Relaxed structures: Mg4TeO7

Biaxial strain was applied to Mg4TeO7 in the (001) plane. Positive strain is tensile. The atoms and the rest of the lattice relaxed, so that the only stress is the imposed one.

Mg4TeO7 (F-43m), -1.2% biaxial strain in the (001) plane, relaxed in PBEsol (VASP):
{"group": "I-4m2", "cell": {"a": 6.008, "c": 8.754}, "sites": [["Mg", "8i", 0, 0.2512, 0.371], ["O", "2c", 0, 0.5, 0.25], ["O", "4e", 0, 0, 0.2252], ["O", "8g", 0.2316, 0.2316, 0], ["Te", "2a", 0, 0, 0]]}

Mg4TeO7 (F-43m), -2.4% biaxial strain in the (001) plane, relaxed in PBEsol (VASP):
{"group": "I-4m2", "cell": {"a": 5.935, "c": 8.892}, "sites": [["Mg", "8i", 0, 0.2489, 0.3693], ["O", "2c", 0, 0.5, 0.25], ["O", "4e", 0, 0, 0.2217], ["O", "8g", 0.2338, 0.2338, 0], ["Te", "2a", 0, 0, 0]]}

Mg4TeO7 (F-43m), -3.6% biaxial strain in the (001) plane, relaxed in PBEsol (VASP):
{"group": "I-4m2", "cell": {"a": 5.862, "c": 9.021}, "sites": [["Mg", "8i", 0, 0.2468, 0.3677], ["O", "2c", 0, 0.5, 0.25], ["O", "4e", 0, 0, 0.2187], ["O", "8g", 0.2359, 0.2359, 0], ["Te", "2a", 0, 0, 0]]}

Mg4TeO7 (F-43m), -3.6% biaxial strain in the (001) plane, other dimensions held, relaxed in PBEsol (VASP):
{"group": "I-4m2", "cell": {"a": 5.862, "c": 8.6}, "sites": [["Mg", "8i", 0, 0.2489, 0.3711], ["O", "2c", 0, 0.5, 0.25], ["O", "4e", 0, 0, 0.2252], ["O", "8g", 0.2334, 0.2334, 0], ["Te", "2a", 0, 0, 0]]}
